CaHgNi4 (F-43m)

This crystal was modelled from CaMgNi4 (F-43m) by replacing Mg by Hg.

Our DFT code relaxed the cell in r2SCAN, with our DFT code's soft PAW datasets, plane waves to 500 eV, Gaussian smearing of 0.1 eV. That geometry also served for PBEsol+SOC (VASP). A copy was also relaxed with the hybrid HSE06 (our DFT code) and PBEsol (our DFT code).

Computing times, on virtual CPUs of a shared AMD EPYC server
Method | k-points | One run
r2SCAN (our DFT code) | 9×9×9 | 73 s on 1 CPU
r2SCAN (VASP) | 9×9×9 | not given
PBEsol (our DFT code) | 9×9×9 | 51 s on 1 CPU
PBEsol+SOC (VASP) | 9×9×9 | not given
OFR2 (VASP) | 9×9×9 | not given
LAK (VASP) | 9×9×9 | not given
HSE06 (our DFT code) | 7×7×7 | 82 s on 8 CPUs
HSEsol (our DFT code) | 7×7×7 | 82 s on 8 CPUs
PBEsol+DMFT (w2dynamics) | 16×16×16 | not given
One run is the wall time to compute the 6-atom cell from scratch, at fixed geometry with those k-points, plus any analysis of its bands, orbitals and charges, which differs between methods. DMFT's k-points and times are for primitive cells, which can have fewer atoms, and one run covers its bands and all the iterations of its loop.

r2SCAN tends to overstate a metal's moments. HSE06 tends to make a metal's bands too wide and its moments too large, so a GGA is often nearer to measurement. The density of states is a broadened average over interpolated bands, and can be 20% or more from the value at the Fermi level itself. The spins were started parallel, and another order may lie lower. A review of the runs doubts the formation energy, spin moment per atom and density of states from HSE06 (our DFT code) and HSEsol (our DFT code), as the run may have ended in a false, metastable or unconverged electronic or spin state.

The crystal is cubic (F-43m). Its primitive cell in fractional coordinates:
a, b, c = 4.937, 4.937, 4.937 Å; α, β, γ = 60°, 60°, 60°
Hg 0.75 0.75 0.75
Ca 0 0 0
Ni 0.3756 0.8731 0.3756
Ni 0.3756 0.3756 0.8731
Ni 0.3756 0.3756 0.3756
Ni 0.8731 0.3756 0.3756

Property | r2SCAN | HSE06 | PBEsol | PBEsol+SOC
Formation energy (eV/atom) | −0.074 | −0.098 | −0.136 | n/a
Spin moment per atom (μB) | 0.24 | 0.34 | 0.04 | 0.03
Volume per atom (Å³) | 14.19 | 14.65 | 13.85 | n/a
Bulk modulus (GPa) | n/a | n/a | 136 | n/a
Density of states at E_F (states/eV per atom) | 0.93 | 0.44 | 1.24 | 1.28
Shear modulus (GPa) | n/a | n/a | 64 | n/a
Debye temperature from elasticity (K) | n/a | n/a | 358 | n/a

It has no band gap in r2SCAN, and the states at the Fermi level are mainly Ni d. It has none in HSE06 or HSEsol either. LAK in the program VASP disagrees on the formation energy, giving 0.069 eV/atom. Dynamical mean-field theory (PBEsol+DMFT in w2dynamics; U = 8.5 eV and J = 0.93 eV on Ni d) describes the paramagnet at 600 K. Such results depend on U and J. The paramagnet is a Fermi liquid. It has a mass enhancement of 2.0 and no large unscreened d moment.

At 0 K, r2SCAN finds no imaginary vibration at the zone centre.